Relaxed structures: Mg8Cd8S4AsTe11

A second As atom was put on Te sites at different distances from the first, in As-doped Mg2Cd2STe3. All runs used one cell of 32 atoms, in which the atoms and the lattice relaxed.

Mg8Cd8S4AsTe11 (C2), spin-polarized, relaxed in r2SCAN:
{"group": "C2", "cell": {"a": 12.681, "b": 12.674, "c": 13.904, "beta": 116.91}, "sites": [["As", "2b", 0, 0.8145, 0.5], ["Cd", "4c", 0.18, 0.6837, 0.6022], ["Cd", "4c", 0.1927, 0.4262, 0.1185], ["Cd", "4c", 0.1928, 0.9302, 0.1247], ["Cd", "4c", 0.1935, 0.1792, 0.6226], ["Mg", "4c", 0.0769, 0.1967, 0.8818], ["Mg", "4c", 0.077, 0.4476, 0.3821], ["Mg", "4c", 0.0817, 0.6989, 0.8865], ["Mg", "4c", 0.0826, 0.9462, 0.3991], ["S", "4c", 0.2475, 0.558, 0.4951], ["S", "4c", 0.2482, 0.3084, 0.9946], ["Te", "2a", 0, 0.0653, 0], ["Te", "2a", 0, 0.5651, 0], ["Te", "2b", 0, 0.3153, 0.5], ["Te", "4c", 0.1163, 0.8129, 0.2544], ["Te", "4c", 0.1172, 0.0568, 0.7472], ["Te", "4c", 0.1209, 0.5663, 0.7464], ["Te", "4c", 0.125, 0.3087, 0.2531]]}

Mg8Cd8S4AsTe11 (C2), spin-polarized, relaxed in PBEsol:
{"group": "C2", "cell": {"a": 12.572, "b": 12.574, "c": 13.773, "beta": 116.47}, "sites": [["As", "2b", 0, 0.8127, 0.5], ["Cd", "4c", 0.1791, 0.6852, 0.6031], ["Cd", "4c", 0.192, 0.9302, 0.1249], ["Cd", "4c", 0.1923, 0.4264, 0.1188], ["Cd", "4c", 0.1934, 0.179, 0.6225], ["Mg", "4c", 0.0781, 0.4484, 0.3828], ["Mg", "4c", 0.0783, 0.1978, 0.8825], ["Mg", "4c", 0.0818, 0.946, 0.4002], ["Mg", "4c", 0.082, 0.6993, 0.8863], ["S", "4c", 0.248, 0.56, 0.4964], ["S", "4c", 0.2489, 0.3106, 0.9951], ["Te", "2a", 0, 0.0641, 0], ["Te", "2a", 0, 0.5636, 0], ["Te", "2b", 0, 0.3135, 0.5], ["Te", "4c", 0.1169, 0.8119, 0.2551], ["Te", "4c", 0.1182, 0.0559, 0.7478], ["Te", "4c", 0.1219, 0.5647, 0.7467], ["Te", "4c", 0.1251, 0.3076, 0.2529]]}

Mg4Cd4S2AsTe5 (P1), close pair, relaxed in r2SCAN:
32
Lattice="-2.8947 -6.4695 5.4414 2.8853 -6.4517 -5.426 8.1218 -0.0073 10.5827" pbc="T T T"
Te 1.453 -8.904 -2.614
Te 4.204 -5.764 -1.451
Mg 1.89 -7.048 -0.544
S 0.065 -5.663 0.349
Te 2.736 -2.683 1.319
Te 2.738 -8.838 1.354
Cd 0.569 -10.592 1.844
Cd 0.754 -4.239 2.539
Te 5.465 -5.683 2.665
Te -1.431 -8.8 2.801
Cd 3.235 -7.233 3.613
Mg 5.775 -10.427 4.101
Mg 6.029 -3.89 4.724
As 1.376 -5.872 4.868
Mg -0.947 -7.135 5.014
S 4.065 -9.107 5.205
S 4.168 -2.339 5.162
Mg 9.096 -7.179 5.789
Mg 2.163 -3.502 5.771
Mg 2.158 -10.452 5.932
Te 6.922 -5.69 6.662
Cd 4.628 -7.349 7.026
As 2.499 -5.749 7.239
Cd 4.738 -0.818 7.163
Cd 7.378 -10.627 8.495
Cd 0.75 -7.229 8.594
Cd 7.577 -4.126 8.924
Te 5.319 -8.89 9.286
Te 5.28 -2.524 9.302
S 8.051 -12.197 10.488
Mg 6.215 -7.117 11.222
Te 3.867 -5.65 11.587

Mg4Cd4S2AsTe5 (P1), close pair, relaxed in PBEsol:
32
Lattice="-2.8907 -6.4132 5.3789 2.8806 -6.4057 -5.3761 8.0509 0.0035 10.4419" pbc="T T T"
Te 1.465 -8.832 -2.59
Te 4.197 -5.743 -1.452
Mg 1.864 -6.972 -0.531
S 0.07 -5.582 0.401
Te 2.708 -8.801 1.327
Te 2.703 -2.677 1.303
Cd 0.543 -10.522 1.817
Te 5.437 -5.655 2.622
Cd 0.759 -4.207 2.585
Te -1.44 -8.759 2.772
Cd 3.232 -7.184 3.536
Mg 5.688 -10.349 3.947
Mg 5.985 -3.858 4.673
As 1.358 -5.869 4.78
Mg -0.986 -7.071 4.96
S 4.047 -9.014 5.132
S 4.146 -2.284 5.08
Mg 2.129 -3.45 5.627
Mg 9.034 -7.102 5.688
Mg 2.138 -10.351 5.846
Te 6.869 -5.647 6.605
Cd 4.6 -7.287 6.933
As 2.481 -5.704 7.118
Cd 4.716 -0.806 7.08
Cd 7.318 -10.505 8.327
Cd 0.738 -7.159 8.462
Cd 7.508 -4.083 8.843
Te 5.273 -8.815 9.164
Te 5.219 -2.513 9.193
S 7.964 -12.051 10.309
Mg 6.151 -7.03 11.083
Te 3.798 -5.581 11.412

Mg4Cd4S2AsTe5 (P2), middle pair, spin-polarized, relaxed in r2SCAN:
{"group": "P2", "cell": {"a": 6.332, "b": 6.369, "c": 12.196, "beta": 91.11}, "sites": [["As", "1b", 0, 0.8758, 0.5], ["Cd", "2e", 0.2418, 0.6447, 0.1236], ["Cd", "2e", 0.258, 0.1269, 0.3942], ["Mg", "2e", 0.2221, 0.1062, 0.8828], ["Mg", "2e", 0.2615, 0.6041, 0.603], ["S", "1a", 0, 0.8838, 0], ["S", "1d", 0.5, 0.3841, 0.5], ["Te", "1c", 0.5, 0.3705, 0], ["Te", "2e", 0.0031, 0.3798, 0.7438], ["Te", "2e", 0.4789, 0.8813, 0.7417]]}

Mg4Cd4S2AsTe5 (P2), middle pair, spin-polarized, relaxed in PBEsol:
{"group": "P2", "cell": {"a": 6.245, "b": 6.335, "c": 12.146, "beta": 92.03}, "sites": [["As", "1b", 0, 0.8808, 0.5], ["Cd", "2e", 0.2459, 0.6455, 0.1244], ["Cd", "2e", 0.256, 0.1233, 0.3926], ["Mg", "2e", 0.2187, 0.1049, 0.8833], ["Mg", "2e", 0.2577, 0.601, 0.6009], ["S", "1a", 0, 0.8794, 0], ["S", "1d", 0.5, 0.3793, 0.5], ["Te", "1c", 0.5, 0.3738, 0], ["Te", "2e", 0.0002, 0.3841, 0.2551], ["Te", "2e", 0.4745, 0.8846, 0.7405]]}

Mg4Cd4S2AsTe5 (C2), far pair, spin-polarized, relaxed in r2SCAN:
{"group": "C2", "cell": {"a": 12.722, "b": 12.703, "c": 13.694, "beta": 117.32}, "sites": [["As", "2a", 0, 0.5641, 0], ["As", "2b", 0, 0.8157, 0.5], ["Cd", "4c", 0.1797, 0.6853, 0.606], ["Cd", "4c", 0.1798, 0.4315, 0.1002], ["Cd", "4c", 0.1933, 0.1772, 0.6215], ["Cd", "4c", 0.1936, 0.9316, 0.1277], ["Mg", "4c", 0.0735, 0.1958, 0.8777], ["Mg", "4c", 0.079, 0.4482, 0.383], ["Mg", "4c", 0.0805, 0.9444, 0.3954], ["Mg", "4c", 0.0849, 0.6967, 0.9004], ["S", "4c", 0.245, 0.3079, 0.9887], ["S", "4c", 0.2494, 0.5581, 0.5005], ["Te", "2a", 0, 0.0655, 0], ["Te", "2b", 0, 0.3151, 0.5], ["Te", "4c", 0.114, 0.8081, 0.2508], ["Te", "4c", 0.1175, 0.5678, 0.7504], ["Te", "4c", 0.1226, 0.0535, 0.7503], ["Te", "4c", 0.1268, 0.3136, 0.2495]]}

Mg4Cd4S2AsTe5 (C2), far pair, spin-polarized, relaxed in PBEsol:
{"group": "C2", "cell": {"a": 12.527, "b": 12.593, "c": 13.55, "beta": 116.01}, "sites": [["As", "2a", 0, 0.56, 0], ["As", "2b", 0, 0.8134, 0.5], ["Cd", "4c", 0.1773, 0.6874, 0.6085], ["Cd", "4c", 0.1797, 0.4338, 0.1039], ["Cd", "4c", 0.1933, 0.932, 0.1278], ["Cd", "4c", 0.1934, 0.1775, 0.621], ["Mg", "4c", 0.0771, 0.1977, 0.8796], ["Mg", "4c", 0.0806, 0.9457, 0.3973], ["Mg", "4c", 0.0806, 0.4487, 0.3833], ["Mg", "4c", 0.0823, 0.6978, 0.902], ["S", "4c", 0.2471, 0.3105, 0.9915], ["S", "4c", 0.2483, 0.5602, 0.5019], ["Te", "2a", 0, 0.0634, 0], ["Te", "2b", 0, 0.3127, 0.5], ["Te", "4c", 0.1147, 0.8069, 0.2524], ["Te", "4c", 0.1167, 0.5654, 0.7532], ["Te", "4c", 0.1223, 0.0521, 0.7496], ["Te", "4c", 0.1265, 0.3098, 0.2491]]}

Mg2Cd2STe3 (C2), relaxed in r2SCAN:
{"group": "C2", "cell": {"a": 14.103, "b": 6.321, "c": 6.326, "beta": 116.56}, "sites": [["Cd", "4c", 0.1197, 0.356, 0.3538], ["Mg", "4c", 0.1145, 0.8963, 0.8881], ["S", "2a", 0, 0.1169, 0], ["Te", "2b", 0, 0.631, 0.5], ["Te", "4c", 0.2498, 0.6237, 0.2391]]}
